Relaxed structures: HfTiSi2

In HfTiSi2, every Si atom was replaced by C or Ge. Each began in the structure of HfTiSi2, and the atoms and the lattice relaxed within its symmetry.

HfTiGe2 (Cmmm), held on the lattice of HfTiSi2, relaxed in PBE (Quantum ESPRESSO):
{"group": "Cmmm", "cell": {"a": 3.778, "b": 4.517, "c": 7.593}, "sites": [["Ge", "4l", 0, 0.5, 0.2627], ["Hf", "2a", 0, 0, 0], ["Ti", "2d", 0, 0, 0.5]]}
